P2Te3 (P21/c)

This crystal was derived from P2Se3 (P21/c; itself made from As2O3 by substitution) by replacing Se by Te.

How was it computed?
VASP relaxed the cell in PBE+D3(BJ), with PBE PAW potentials (P, Te), a 370 eV cutoff, Gaussian smearing of 0.1 eV.

Computing times, on virtual CPUs of a shared server
Method | k-points | One run
PBE+D3(BJ) (VASP) | 7×2×5 | 3.3 min on 8 CPUs
One run is the wall time to compute the 20-atom cell from scratch, at fixed geometry with those k-points, plus any analysis of its bands, orbitals and charges, which differs between methods.

An atom moved by 1.1 Å as the cell relaxed, so its bonds may not be those that it was built with. The cell's proportions changed by 53% as it relaxed. A machine-learned potential finds that this structure, once disturbed, distorts and gains at least 14 meV per atom. The density of states is a broadened average over interpolated bands, and can be 20% or more from the value at the Fermi level itself. The formation energy's elemental references include orthorhombic P.

What does the calculation predict?
Method | Formation energy (eV/atom) | Volume per atom (Å³) | Density of states within 0.4 eV of E_F (states/eV per atom)
PBE+D3(BJ) | 0.188 | 28.14 | 0.21

It has no band gap in PBE+D3(BJ).

What is known of its stability?
In PBE+D3(BJ) it is unstable against its elements.

Where are the atoms?
data_P2Te3
_symmetry_space_group_name_H-M 'P21/c'
_symmetry_Int_Tables_number 14
_cell_length_a 5.409
_cell_length_b 16.615
_cell_length_c 6.798
_cell_angle_alpha 90
_cell_angle_beta 112.89
_cell_angle_gamma 90
loop_
_atom_site_label
_atom_site_fract_x
_atom_site_fract_y
_atom_site_fract_z
P1 0.4162 0.3987 0.3327
P2 0.1295 0.0528 0.2577
Te1 0.0633 0.8819 0.112
Te2 0.6525 0.0422 0.3079
Te3 0.246 0.1843 0.4836